Relaxed structures: InBP2

In strained InBP2, one P atom in 14 (3-fold site) was replaced by C, Si or S. All runs used one cell of 28 atoms, in which the atoms and the lattice normal to the strained plane relaxed.

InBP2 (R3m), under -1% of biaxial strain in the (0001) plane (on the ordered crystal's own axes), relaxed in PBE (VASP):
{"group": "R3m", "cell": {"a": 3.646, "c": 19.009}, "sites": [["B", "3a", 0, 0, 0.503], ["In", "3a", 0, 0, 0.0041], ["P", "3a", 0, 0, 0.1379], ["P", "3a", 0, 0, 0.605]]}

C substituting for P (3-fold site) in InBP2 (R3m), under -1% of biaxial strain in the (0001) plane (on the ordered crystal's own axes), 1 in 14, relaxed in PBE (VASP):
{"group": "R3", "cell": {"a": 9.647, "c": 18.663}, "sites": [["B", "3a", 0, 0, 0.4984], ["B", "9b", 0.1723, 0.4267, 0.5023], ["B", "9b", 0.1777, 0.1478, 0.1712], ["C", "3a", 0, 0, 0.1435], ["In", "3a", 0, 0, 0.0209], ["In", "9b", 0.0481, 0.8068, 0.6698], ["In", "9b", 0.1434, 0.4353, 0.0046], ["P", "3a", 0, 0, 0.6039], ["P", "9b", 0.0453, 0.8103, 0.2629], ["P", "9b", 0.0823, 0.8391, 0.8051], ["P", "9b", 0.1284, 0.4613, 0.1379], ["P", "9b", 0.1498, 0.4381, 0.6072]]}

Si substituting for P (3-fold site) in InBP2 (R3m), under -1% of biaxial strain in the (0001) plane (on the ordered crystal's own axes), 1 in 14, relaxed in PBE (VASP):
{"group": "R3", "cell": {"a": 9.647, "c": 19.119}, "sites": [["B", "3a", 0, 0, 0.5019], ["B", "9b", 0.0487, 0.8073, 0.1692], ["B", "9b", 0.1427, 0.4287, 0.5021], ["In", "3a", 0, 0, 0.0072], ["In", "9b", 0.0506, 0.8109, 0.6718], ["In", "9b", 0.1438, 0.4279, 0.0039], ["P", "3a", 0, 0, 0.6044], ["P", "9b", 0.0456, 0.8083, 0.8051], ["P", "9b", 0.0498, 0.8082, 0.2715], ["P", "9b", 0.1447, 0.4301, 0.1378], ["P", "9b", 0.1448, 0.4315, 0.6037], ["Si", "3a", 0, 0, 0.1411]]}

S substituting for P (3-fold site) in InBP2 (R3m), under -1% of biaxial strain in the (0001) plane (on the ordered crystal's own axes), 1 in 14, relaxed in PBE (VASP):
28
Lattice="-3.6604 -4.1575 -6.3045 5.4548 -0.9999 -6.3101 1.8373 -5.3153 6.3787" pbc="T T T"
S 1.851 -4.665 -10.145
P 0.006 -6.252 -7.6
P 1.759 -3.154 -7.552
P 3.647 -6.279 -7.503
In 3.603 -4.141 -6.252
In 3.612 -10.322 -6.189
In 1.79 -7.307 -6.224
In -0.06 -4.195 -6.215
P 1.803 -7.272 -3.667
P 3.539 -4.246 -3.69
P 1.697 -1.143 -3.66
P -1.703 -7.402 -3.602
P 5.461 -7.227 -3.571
P 0.054 -4.288 -3.639
B 3.62 -8.184 -3.141
B 1.799 -5.279 -3.073
B 0.043 -8.415 -3.026
B 5.499 -5.235 -3.018
B 3.066 -2.439 -3.011
B -0.067 -2.022 -3.003
B -1.287 -5.581 -2.947
P 0.029 -8.35 -1.103
P 5.363 -5.276 -1.099
P 1.824 -5.234 -1.117
P 0.029 -2.051 -1.055
In 1.896 -3.131 0.143
In 3.568 -6.42 0.166
In 0.015 -6.258 0.201
